Relaxed structures: Ga16BiSe15

A second Bi atom was put on Se sites at different distances from the first, in Bi-doped GaSe. All runs used one cell of 32 atoms, in which the atoms and the lattice relaxed.

Ga16BiSe15 (P3m1), spin-polarized, relaxed in r2SCAN+D3(BJ):
{"group": "P3m1", "cell": {"a": 7.544, "c": 16.227}, "sites": [["Bi", "1a", 0, 0, 0.5781], ["Ga", "1a", 0, 0, 0.1716], ["Ga", "1a", 0, 0, 0.3214], ["Ga", "1c", "2/3", "1/3", 0.6791], ["Ga", "1c", "2/3", "1/3", 0.8293], ["Ga", "3d", 0.1631, 0.3262, 0.6802], ["Ga", "3d", 0.1669, 0.3338, 0.83], ["Ga", "3d", 0.5004, 0.0008, 0.1717], ["Ga", "3d", 0.5008, 0.0016, 0.3216], ["Se", "1a", 0, 0, 0.9009], ["Se", "1c", "2/3", "1/3", 0.1008], ["Se", "1c", "2/3", "1/3", 0.3936], ["Se", "3d", 0.002, 0.501, 0.6108], ["Se", "3d", 0.1668, 0.3335, 0.1016], ["Se", "3d", 0.1671, 0.3342, 0.3918], ["Se", "3d", 0.5005, 0.0009, 0.9008]]}

Ga16BiSe15 (P3m1), spin-polarized, relaxed in rVV10:
{"group": "P3m1", "cell": {"a": 7.737, "c": 16.18}, "sites": [["Bi", "1a", 0, 0, 0.5747], ["Ga", "1a", 0, 0, 0.1697], ["Ga", "1a", 0, 0, 0.3229], ["Ga", "1c", "2/3", "1/3", 0.6768], ["Ga", "1c", "2/3", "1/3", 0.8307], ["Ga", "3d", 0.1628, 0.3256, 0.6778], ["Ga", "3d", 0.1671, 0.3341, 0.8312], ["Ga", "3d", 0.5005, 0.0009, 0.1703], ["Ga", "3d", 0.5009, 0.0019, 0.3239], ["Se", "1a", 0, 0, 0.9037], ["Se", "1c", "2/3", "1/3", 0.0978], ["Se", "1c", "2/3", "1/3", 0.3977], ["Se", "3d", 0.0022, 0.5011, 0.6075], ["Se", "3d", 0.1669, 0.3338, 0.0986], ["Se", "3d", 0.167, 0.3339, 0.3954], ["Se", "3d", 0.5006, 0.0011, 0.9039]]}

Ga16BiSe15 (P3m1), spin-polarized, relaxed in r2SCAN+D3(BJ)-ATM:
{"group": "P3m1", "cell": {"a": 7.551, "c": 16.32}, "sites": [["Bi", "1a", 0, 0, 0.5787], ["Ga", "1a", 0, 0, 0.172], ["Ga", "1a", 0, 0, 0.321], ["Ga", "1c", "2/3", "1/3", 0.6796], ["Ga", "1c", "2/3", "1/3", 0.8291], ["Ga", "3d", 0.163, 0.3261, 0.6806], ["Ga", "3d", 0.1669, 0.3337, 0.8296], ["Ga", "3d", 0.5004, 0.0007, 0.172], ["Ga", "3d", 0.5008, 0.0015, 0.3212], ["Se", "1a", 0, 0, 0.9002], ["Se", "1c", "2/3", "1/3", 0.1016], ["Se", "1c", "2/3", "1/3", 0.3927], ["Se", "3d", 0.0019, 0.501, 0.6116], ["Se", "3d", 0.1668, 0.3335, 0.1023], ["Se", "3d", 0.1671, 0.3341, 0.391], ["Se", "3d", 0.5004, 0.0008, 0.9]]}

Ga8BiSe7 (C2/m), close pair, relaxed in r2SCAN+D3(BJ):
{"group": "C2/m", "cell": {"a": 13.238, "b": 7.706, "c": 15.903, "beta": 92.88}, "sites": [["Bi", "4i", 0.0628, 0, 0.5843], ["Ga", "4i", 0.0921, 0.5, 0.1726], ["Ga", "4i", 0.0945, 0, 0.1719], ["Ga", "4i", 0.0984, 0, 0.3239], ["Ga", "4i", 0.0997, 0.5, 0.3255], ["Ga", "8j", 0.1529, 0.2592, 0.6713], ["Ga", "8j", 0.1575, 0.2472, 0.8257], ["Se", "4i", 0.0637, 0.5, 0.6038], ["Se", "4i", 0.0785, 0, 0.897], ["Se", "4i", 0.0798, 0.5, 0.8955], ["Se", "8j", 0.172, 0.2521, 0.1021], ["Se", "8j", 0.1847, 0.2477, 0.3945]]}

Ga8BiSe7 (C2/m), close pair, relaxed in rVV10:
{"group": "C2/m", "cell": {"a": 13.488, "b": 7.896, "c": 16.012, "beta": 92.47}, "sites": [["Bi", "4i", 0.0756, 0, 0.5792], ["Ga", "4i", 0.0863, 0, 0.3243], ["Ga", "4i", 0.0873, 0.5, 0.17], ["Ga", "4i", 0.0887, 0, 0.1702], ["Ga", "4i", 0.0944, 0.5, 0.3252], ["Ga", "8j", 0.1576, 0.2602, 0.6728], ["Ga", "8j", 0.1627, 0.2484, 0.8294], ["Se", "4i", 0.0696, 0.5, 0.6024], ["Se", "4i", 0.0838, 0.5, 0.9007], ["Se", "4i", 0.0839, 0, 0.9014], ["Se", "8j", 0.1668, 0.2515, 0.0981], ["Se", "8j", 0.178, 0.2462, 0.3946]]}

Ga8BiSe7 (C2/m), close pair, relaxed in r2SCAN+D3(BJ)-ATM:
{"group": "C2/m", "cell": {"a": 13.256, "b": 7.716, "c": 15.972, "beta": 92.98}, "sites": [["Bi", "4i", 0.062, 0, 0.5846], ["Ga", "4i", 0.0921, 0.5, 0.1729], ["Ga", "4i", 0.0945, 0, 0.1725], ["Ga", "4i", 0.0988, 0, 0.324], ["Ga", "4i", 0.1001, 0.5, 0.3253], ["Ga", "8j", 0.1524, 0.259, 0.6713], ["Ga", "8j", 0.1574, 0.2471, 0.8252], ["Se", "4i", 0.0631, 0.5, 0.6043], ["Se", "4i", 0.0786, 0, 0.8962], ["Se", "4i", 0.08, 0.5, 0.8947], ["Se", "8j", 0.172, 0.252, 0.103], ["Se", "8j", 0.1853, 0.2478, 0.394]]}

Ga8BiSe7 (P-3m1), middle pair, relaxed in r2SCAN+D3(BJ):
{"group": "P-3m1", "cell": {"a": 7.555, "c": 16.361}, "sites": [["Bi", "2d", "1/3", "2/3", 0.4231], ["Ga", "2d", "1/3", "2/3", 0.6821], ["Ga", "2d", "1/3", "2/3", 0.8308], ["Ga", "6i", 0.1671, 0.3341, 0.1691], ["Ga", "6i", 0.1719, 0.3439, 0.3177], ["Se", "2d", "1/3", "2/3", 0.0982], ["Se", "6i", 0.1655, 0.331, 0.6141], ["Se", "6i", 0.1668, 0.3336, 0.9005]]}

Ga8BiSe7 (P-3m1), middle pair, relaxed in rVV10:
{"group": "P-3m1", "cell": {"a": 7.762, "c": 16.309}, "sites": [["Bi", "2d", "1/3", "2/3", 0.9278], ["Ga", "2d", "1/3", "2/3", 0.1806], ["Ga", "2d", "1/3", "2/3", 0.3327], ["Ga", "6i", 0.167, 0.3341, 0.6682], ["Ga", "6i", 0.1728, 0.3456, 0.821], ["Se", "2d", "1/3", "2/3", 0.5958], ["Se", "6i", 0.1657, 0.3313, 0.1111], ["Se", "6i", 0.1667, 0.3333, 0.4032]]}

Ga8BiSe7 (P-3m1), middle pair, relaxed in r2SCAN+D3(BJ)-ATM:
{"group": "P-3m1", "cell": {"a": 7.564, "c": 16.438}, "sites": [["Bi", "2d", "1/3", "2/3", 0.4222], ["Ga", "2d", "1/3", "2/3", 0.6824], ["Ga", "2d", "1/3", "2/3", 0.8305], ["Ga", "6i", 0.1671, 0.3341, 0.1694], ["Ga", "6i", 0.1718, 0.3436, 0.3175], ["Se", "2d", "1/3", "2/3", 0.0989], ["Se", "6i", 0.1656, 0.3312, 0.6147], ["Se", "6i", 0.1668, 0.3336, 0.8999]]}

Ga8BiSe7 (Aem2), far pair, relaxed in r2SCAN+D3(BJ):
{"group": "Aem2", "cell": {"a": 16.496, "b": 7.579, "c": 13.039}, "sites": [["Bi", "4c", 0.3264, 0.25, 0.5841], ["Ga", "4c", 0.0736, 0.25, 0.0821], ["Ga", "4c", 0.0737, 0.25, 0.5825], ["Ga", "4c", 0.4244, 0.25, 0.916], ["Ga", "4c", 0.4279, 0.25, 0.4196], ["Ga", "8d", 0.0738, 0.0005, 0.8337], ["Ga", "8d", 0.4265, 0.0028, 0.6659], ["Se", "4c", 0.1434, 0.25, 0.4156], ["Se", "4c", 0.1442, 0.25, 0.9158], ["Se", "4c", 0.3571, 0.25, 0.0848], ["Se", "8d", 0.1422, 0.0007, 0.1662], ["Se", "8d", 0.3563, 0.0026, 0.3339]]}

Ga8BiSe7 (Aem2), far pair, relaxed in rVV10:
{"group": "Aem2", "cell": {"a": 16.446, "b": 7.764, "c": 13.395}, "sites": [["Bi", "4c", 0.1771, 0.25, 0.0822], ["Ga", "4c", 0.0737, 0.25, 0.9182], ["Ga", "4c", 0.0777, 0.25, 0.4147], ["Ga", "4c", 0.4239, 0.25, 0.5833], ["Ga", "4c", 0.4253, 0.25, 0.0837], ["Ga", "8d", 0.0754, 0.0037, 0.1649], ["Ga", "8d", 0.4244, 0.0006, 0.3349], ["Se", "4c", 0.1462, 0.25, 0.5835], ["Se", "4c", 0.3521, 0.25, 0.4171], ["Se", "4c", 0.3535, 0.25, 0.9171], ["Se", "8d", 0.1472, 0.0029, 0.8326], ["Se", "8d", 0.3543, 0.0001, 0.6676]]}

Ga8BiSe7 (Aem2), far pair, relaxed in r2SCAN+D3(BJ)-ATM:
{"group": "Aem2", "cell": {"a": 16.589, "b": 7.588, "c": 13.052}, "sites": [["Bi", "4c", 0.1729, 0.25, 0.4163], ["Ga", "4c", 0.0718, 0.25, 0.5809], ["Ga", "4c", 0.0751, 0.25, 0.0846], ["Ga", "4c", 0.4267, 0.25, 0.4169], ["Ga", "4c", 0.4267, 0.25, 0.9173], ["Ga", "8d", 0.0732, 0.0028, 0.3348], ["Ga", "8d", 0.4266, 0.0005, 0.1658], ["Se", "4c", 0.1421, 0.25, 0.9158], ["Se", "4c", 0.3567, 0.25, 0.0836], ["Se", "4c", 0.3574, 0.25, 0.5838], ["Se", "8d", 0.1429, 0.0025, 0.6667], ["Se", "8d", 0.3585, 0.0006, 0.8332]]}
